Relaxed structures: HgZn3S4

One point defect at a time was put into HgZn3S4: S vacancy (site 4 of 4); S interstitial. The perfect cell has 32 atoms. Its lattice was held, and the atoms relaxed.

HgZn3S4 (Pm), relaxed in HSE06:
{"group": "Pm", "cell": {"a": 6.428, "b": 3.904, "c": 6.807, "beta": 90.08}, "sites": [["Hg", "1b", 0.994, 0.5, 0.1619], ["S", "1a", 0.1383, 0, 0.3536], ["S", "1a", 0.6313, 0, 0.6682], ["S", "1b", 0.133, 0.5, 0.8155], ["S", "1b", 0.6005, 0.5, 0.165], ["Zn", "1a", 0.5018, 0, 0.3398], ["Zn", "1a", 0.9999, 0, 0.6682], ["Zn", "1b", 0.5012, 0.5, 0.8279]]}

HgZn3S4 (Pm), relaxed in r2SCAN+rVV10:
{"group": "Pm", "cell": {"a": 6.386, "b": 3.855, "c": 6.746, "beta": 90.16}, "sites": [["Hg", "1b", 0.9909, 0.5, 0.1605], ["S", "1a", 0.1404, 0, 0.3559], ["S", "1a", 0.6332, 0, 0.6684], ["S", "1b", 0.1351, 0.5, 0.814], ["S", "1b", 0.5973, 0.5, 0.1646], ["Zn", "1a", 0.5019, 0, 0.341], ["Zn", "1a", 0.9999, 0, 0.6684], ["Zn", "1b", 0.5014, 0.5, 0.8271]]}

A neutral S vacancy (site 4 of 4) in HgZn3S4 (Pm), 32-atom cell, relaxed in HSE06:
31
Lattice="-6.4229 0 6.8025 6.4322 0 6.8112 6.4276 7.8083 0.0044" pbc="T T T"
S 0.846 1.94 1.332
Zn -0.189 0 1.998
S 4.021 3.904 2.296
S 0.83 3.681 4.468
Zn 3.186 3.931 4.529
S 7.257 4.127 4.472
Zn -3.296 0 4.628
Zn 3.709 0 4.572
Hg 0.194 1.34 5.332
Hg 6.621 6.469 5.336
S -2.549 1.956 5.69
S 3.864 1.971 5.742
Hg 6.452 2.117 5.734
Hg 0.025 5.692 5.729
S 3.878 5.852 5.694
Zn -3.17 1.963 7.956
S 0.795 1.96 8.014
Zn 3.126 1.963 8.044
Zn 3.257 5.845 7.96
S 7.223 5.849 8.019
Zn 9.553 5.845 8.048
S 0.851 5.868 8.139
S -2.379 0 9.091
Zn 0.054 0 9.056
S 3.968 0 9.128
Zn -0.022 3.863 9.099
S 4.025 3.904 9.102
Zn 6.406 3.946 9.103
S 0.782 0 11.29
Zn 3.19 3.877 11.336
S 3.869 5.838 12.549

A neutral S vacancy (site 4 of 4) in HgZn3S4 (Pm), 32-atom cell, relaxed in PBEsol:
31
Lattice="-6.3563 0 6.7203 6.3684 0 6.7318 6.3623 7.7029 0.0058" pbc="T T T"
S 0.845 1.898 1.362
Zn -0.131 0 2.244
S 3.989 3.856 2.264
S 0.827 3.681 4.399
S 7.189 4.022 4.405
Zn 3.636 0 4.512
Zn 3.159 3.892 4.468
Zn -3.265 0 4.557
Hg 0.19 1.34 5.182
Hg 6.553 6.363 5.188
S -2.503 1.922 5.625
S 3.86 5.781 5.631
S 3.8 1.95 5.674
Hg 6.365 2.044 5.715
Hg 0.003 5.659 5.71
Zn -3.146 1.939 7.866
S 0.784 1.919 7.853
Zn 3.217 5.764 7.871
S 7.146 5.784 7.859
Zn 3.099 1.927 7.952
Zn 9.461 5.776 7.958
S 0.851 5.805 8.088
Zn 0.044 0 8.922
S -2.351 0 8.976
S 3.936 0 9.04
Zn -0.01 3.791 8.965
S 3.995 3.847 8.99
Zn 6.352 3.911 8.971
S 0.784 0 11.123
Zn 3.165 3.81 11.195
S 3.806 5.753 12.4

A neutral S vacancy (site 4 of 4) in HgZn3S4 (Pm), 32-atom cell, relaxed in r2SCAN:
31
Lattice="-6.4009 0 6.7701 6.4163 0 6.7846 6.4086 7.7501 0.0072" pbc="T T T"
S 0.854 1.92 1.359
Zn -0.179 0 2.063
S 4.015 3.878 2.291
S 0.837 3.683 4.434
S 7.246 4.067 4.441
Zn 3.182 3.914 4.512
Zn -3.284 0 4.611
Zn 3.677 0 4.55
Hg 0.227 1.33 5.233
Hg 6.636 6.42 5.241
S -2.533 1.94 5.672
S 3.826 1.955 5.723
Hg 6.414 2.081 5.743
Hg 0.005 5.669 5.735
S 3.876 5.81 5.679
Zn -3.157 1.95 7.924
Zn 3.252 5.8 7.931
S 0.794 1.942 7.959
Zn 3.112 1.946 8.02
S 7.202 5.808 7.966
Zn 9.521 5.804 8.027
S 0.861 5.83 8.136
Zn 0.052 0 9.004
S -2.366 0 9.053
S 3.963 0 9.101
Zn -0.019 3.822 9.05
S 4.023 3.872 9.068
Zn 6.39 3.928 9.057
S 0.797 0 11.218
Zn 3.189 3.837 11.289
S 3.833 5.795 12.5

A neutral S vacancy (site 4 of 4) in HgZn3S4 (Pm), 32-atom cell, relaxed in r2SCAN+rVV10:
31
Lattice="-6.3768 0 6.7377 6.3953 0 6.7552 6.3861 7.7105 0.0087" pbc="T T T"
S 0.856 1.904 1.368
Zn -0.151 0 2.167
S 4.005 3.862 2.279
S 0.834 3.687 4.413
S 7.22 4.023 4.422
Zn 3.635 0 4.527
Zn 3.173 3.902 4.491
Zn -3.274 0 4.586
Hg 0.234 1.329 5.171
Hg 6.62 6.381 5.18
S -2.503 1.927 5.647
S 3.804 1.947 5.697
Hg 6.378 2.052 5.742
Hg -0.008 5.658 5.733
S 3.883 5.784 5.655
Zn -3.144 1.942 7.886
S 0.788 1.927 7.889
Zn 3.242 5.769 7.895
S 7.174 5.784 7.897
Zn 3.102 1.932 7.985
Zn 9.488 5.779 7.994
S 0.865 5.806 8.114
S -2.359 0 9.01
Zn 0.047 0 8.952
Zn -0.013 3.794 8.999
S 4.014 3.849 9.026
Zn 6.373 3.917 9.008
S 3.955 0 9.069
S 0.796 0 11.159
Zn 3.182 3.809 11.237
S 3.813 5.763 12.444

A neutral S interstitial in HgZn3S4 (Pm), 32-atom cell, relaxed in HSE06:
33
Lattice="-6.4229 0 6.8025 6.4322 0 6.8112 6.4276 7.8083 0.0044" pbc="T T T"
S 0.816 1.915 1.337
S 3.961 3.962 2.166
Zn 6.277 7.76 2.255
S 7.416 4.09 4.307
S 0.78 3.939 4.44
Zn 3.058 4.113 4.378
S 7.159 7.782 4.396
Zn 9.429 7.456 4.5
Zn 3.171 7.748 4.617
S 4.43 2.354 4.815
Hg -0.158 5.961 5.74
S -2.565 1.859 5.765
Hg 0.029 1.943 5.768
Hg 6.861 2.163 5.757
S 3.771 5.842 5.779
Hg 6.267 5.83 5.751
S 3.801 1.022 6.235
Zn 9.533 5.858 7.948
Zn 3.117 5.797 8.039
Zn -3.225 1.904 8.075
S 0.767 5.844 8.068
S 7.181 5.86 8.097
S 0.71 1.934 8.172
Zn 3.052 1.865 8.251
S 4.02 3.83 9.059
Zn -0.122 3.923 9.079
Zn 6.381 3.884 9.089
S 3.947 7.709 9.139
S 10.373 7.69 9.223
Zn 6.299 7.779 9.167
S 0.853 0.018 11.259
Zn 3.296 3.738 11.299
S 3.807 5.626 12.506

A neutral S interstitial in HgZn3S4 (Pm), 32-atom cell, relaxed in PBEsol:
33
Lattice="-6.3563 0 6.7203 6.3684 0 6.7318 6.3623 7.7029 0.0058" pbc="T T T"
S 0.806 1.875 1.337
S 3.918 3.886 2.139
Zn 6.209 7.635 2.229
S 7.358 4.099 4.217
S 0.747 0.015 4.331
Zn 3.022 4.03 4.33
S 0.767 3.932 4.383
Zn 9.343 7.353 4.468
Zn 3.12 7.618 4.563
S 4.387 2.28 4.69
S -2.549 1.807 5.701
Hg 0.01 1.966 5.702
Hg 6.796 2.247 5.711
S 3.716 5.738 5.719
Hg 6.19 5.806 5.69
Hg -0.178 5.952 5.676
S 3.858 0.963 6.195
Zn 9.434 5.77 7.856
Zn -3.197 1.854 7.982
Zn 3.082 5.704 7.957
S 0.762 5.751 7.975
S 7.114 5.776 8.013
Zn 3.028 1.825 8.141
S 0.717 1.895 8.079
S 3.987 3.763 8.948
Zn 6.316 3.824 8.984
Zn -0.132 3.851 8.959
S 3.912 7.587 9.037
S 10.271 7.565 9.12
Zn 6.234 7.665 9.062
S 0.844 0.081 11.124
Zn 3.267 3.651 11.154
S 3.756 5.52 12.361

A neutral S interstitial in HgZn3S4 (Pm), 32-atom cell, relaxed in r2SCAN:
33
Lattice="-6.4009 0 6.7701 6.4163 0 6.7846 6.4086 7.7501 0.0072" pbc="T T T"
S 0.822 1.878 1.362
S 3.954 3.918 2.147
Zn 6.254 7.671 2.256
Zn 3.043 4.067 4.349
S 0.781 3.95 4.411
S 7.164 7.749 4.367
Zn 9.41 7.386 4.491
Zn 3.14 7.679 4.6
S 4.419 2.332 4.778
S -2.562 1.827 5.739
Hg 0.033 1.97 5.748
Hg 6.225 5.828 5.73
Hg -0.186 5.995 5.715
Hg 6.848 2.263 5.789
S 3.734 5.785 5.758
S 3.83 0.993 6.218
Zn 9.504 5.803 7.917
Zn -3.206 1.868 8.039
Zn 3.107 5.738 8.011
S 0.772 5.785 8.03
S 0.727 1.905 8.145
S 7.17 5.806 8.071
Zn 3.056 1.828 8.212
S 4.022 3.783 9.012
Zn -0.124 3.877 9.025
Zn 6.367 3.845 9.058
S 3.949 7.631 9.103
Zn 6.288 7.707 9.136
S 10.35 7.608 9.199
S 1.009 4.097 11.021
S 0.853 0.081 11.207
Zn 3.291 3.679 11.233
S 3.781 5.554 12.453

A neutral S interstitial in HgZn3S4 (Pm), 32-atom cell, relaxed in r2SCAN+rVV10:
33
Lattice="-6.3768 0 6.7377 6.3953 0 6.7552 6.3861 7.7105 0.0087" pbc="T T T"
S 0.82 1.858 1.36
S 3.936 3.887 2.136
Zn 6.228 7.619 2.248
S 7.392 4.109 4.218
S 0.763 0.027 4.34
Zn 3.028 4.031 4.329
S 0.772 3.961 4.392
Zn 9.382 7.338 4.479
Zn 3.119 7.624 4.585
S 4.412 2.302 4.74
S -2.549 1.802 5.717
Hg 0.028 1.996 5.723
S 3.719 5.739 5.736
Hg 6.196 5.837 5.702
Hg -0.197 6.014 5.69
Hg 6.828 2.32 5.783
S 3.859 0.967 6.201
Zn 9.469 5.768 7.878
Zn -3.194 1.843 8.005
S 0.769 5.746 7.988
Zn 3.094 5.696 7.98
S 7.147 5.773 8.032
S 0.73 1.886 8.106
Zn 3.048 1.807 8.17
Zn -0.13 3.845 8.98
S 4.014 3.751 8.965
Zn 6.348 3.82 9.017
S 3.939 7.578 9.065
Zn 6.268 7.659 9.099
S 10.314 7.555 9.165
S 0.85 0.121 11.16
Zn 3.284 3.637 11.176
S 3.771 5.505 12.396
